Relaxed structures: Mo7RuN8

Biaxial strain was applied to Mo7RuN8 in the (0001) plane. Positive strain is tensile. The atoms and the rest of the lattice relaxed, so that the only stress is the imposed one.

Mo7RuN8 (P-3m1), -0.5% biaxial strain in the (0001) plane, relaxed in PBEsol (Quantum ESPRESSO):
{"group": "P-3m1", "cell": {"a": 2.817, "c": 22.588}, "sites": [["Mo", "1a", 0, 0, 0], ["Mo", "2c", 0, 0, 0.1253], ["Mo", "2c", 0, 0, 0.2508], ["Mo", "2c", 0, 0, 0.376], ["N", "2d", "1/3", "2/3", 0.3149], ["N", "2d", "1/3", "2/3", 0.4343], ["N", "2d", "1/3", "2/3", 0.8143], ["N", "2d", "1/3", "2/3", 0.9353], ["Ru", "1b", 0, 0, 0.5]]}

Mo7RuN8 (P-3m1), -1% biaxial strain in the (0001) plane, relaxed in PBEsol (Quantum ESPRESSO):
{"group": "P-3m1", "cell": {"a": 2.803, "c": 22.653}, "sites": [["Mo", "1a", 0, 0, 0], ["Mo", "2c", 0, 0, 0.1253], ["Mo", "2c", 0, 0, 0.2508], ["Mo", "2c", 0, 0, 0.3759], ["N", "2d", "1/3", "2/3", 0.3148], ["N", "2d", "1/3", "2/3", 0.4343], ["N", "2d", "1/3", "2/3", 0.8144], ["N", "2d", "1/3", "2/3", 0.9353], ["Ru", "1b", 0, 0, 0.5]]}

Mo7RuN8 (P-3m1), -1.5% biaxial strain in the (0001) plane, relaxed in PBEsol (Quantum ESPRESSO):
{"group": "P-3m1", "cell": {"a": 2.788, "c": 22.72}, "sites": [["Mo", "1a", 0, 0, 0], ["Mo", "2c", 0, 0, 0.1253], ["Mo", "2c", 0, 0, 0.2508], ["Mo", "2c", 0, 0, 0.3759], ["N", "2d", "1/3", "2/3", 0.3147], ["N", "2d", "1/3", "2/3", 0.4343], ["N", "2d", "1/3", "2/3", 0.8145], ["N", "2d", "1/3", "2/3", 0.9353], ["Ru", "1b", 0, 0, 0.5]]}

Mo7RuN8 (P-3m1), -1.5% biaxial strain in the (0001) plane, other dimensions held, relaxed in PBEsol (Quantum ESPRESSO):
{"group": "P-3m1", "cell": {"a": 2.788, "c": 22.523}, "sites": [["Mo", "1a", 0, 0, 0], ["Mo", "2c", 0, 0, 0.1253], ["Mo", "2c", 0, 0, 0.2508], ["Mo", "2c", 0, 0, 0.376], ["N", "2d", "1/3", "2/3", 0.3148], ["N", "2d", "1/3", "2/3", 0.4346], ["N", "2d", "1/3", "2/3", 0.8143], ["N", "2d", "1/3", "2/3", 0.9354], ["Ru", "1b", 0, 0, 0.5]]}
